Relaxed structures: CuAgC8N6

In CuAgC8N6, every N atom was replaced by P or As. Each began in the structure of CuAgC8N6, and the atoms and the lattice relaxed within its symmetry.

CuAgC8N6 (Cm), relaxed in r2SCAN+D3(BJ) (VASP) (doubtful):
{"group": "Cm", "cell": {"a": 10.974, "b": 7.871, "c": 5.974, "beta": 118.71}, "sites": [["Ag", "2a", 0.1085, 0.5, 0.8754], ["C", "2a", 0.1323, 0, 0.4867], ["C", "2a", 0.2103, 0, 0.3592], ["C", "2a", 0.3059, 0.5, 0.4974], ["C", "2a", 0.3734, 0.5, 0.7641], ["C", "4b", 0.0956, 0.1536, 0.5551], ["C", "4b", 0.3999, 0.345, 0.8913], ["Cu", "2a", 0.3877, 0, 0.0944], ["N", "2a", 0.2482, 0.5, 0.2752], ["N", "2a", 0.2759, 0, 0.2532], ["N", "4b", 0.0644, 0.2824, 0.6095], ["N", "4b", 0.4191, 0.2107, 0.9848]]}

CuAgC8P6 (Cm), relaxed in rev-vdW-DF2 (VASP):
{"group": "Cm", "cell": {"a": 12.889, "b": 8.038, "c": 6.73, "beta": 120.1}, "sites": [["Ag", "2a", 0.092, 0.5, 0.9261], ["C", "2a", 0.1432, 0, 0.5001], ["C", "2a", 0.1996, 0, 0.3686], ["C", "2a", 0.3056, 0.5, 0.4987], ["C", "2a", 0.3535, 0.5, 0.7373], ["C", "4b", 0.1049, 0.1492, 0.549], ["C", "4b", 0.3878, 0.3508, 0.8604], ["Cu", "2a", 0.4182, 0, 0.2485], ["P", "2a", 0.2217, 0, 0.1569], ["P", "2a", 0.2973, 0.5, 0.256], ["P", "4b", 0.0394, 0.3078, 0.5746], ["P", "4b", 0.4524, 0.1931, 0.0136]]}

CuAgC8As6 (Cm), relaxed in rev-vdW-DF2 (VASP):
{"group": "Cm", "cell": {"a": 12.259, "b": 7.439, "c": 6.061, "beta": 117.61}, "sites": [["Ag", "2a", 0.0064, 0, 0.734], ["As", "2a", 0.2212, 0, 0.7753], ["As", "2a", 0.2865, 0.5, 0.8825], ["As", "4b", 0.0316, 0.3227, 0.0345], ["As", "4b", 0.4695, 0.1775, 0.4253], ["C", "2a", 0.1725, 0, 0.4456], ["C", "2a", 0.2435, 0, 0.3162], ["C", "2a", 0.2565, 0.5, 0.3548], ["C", "2a", 0.31, 0.5, 0.6133], ["C", "4b", 0.2145, 0.3267, 0.2377], ["C", "4b", 0.2876, 0.1735, 0.2917], ["Cu", "2a", 0.4969, 0.5, 0.2128]]}
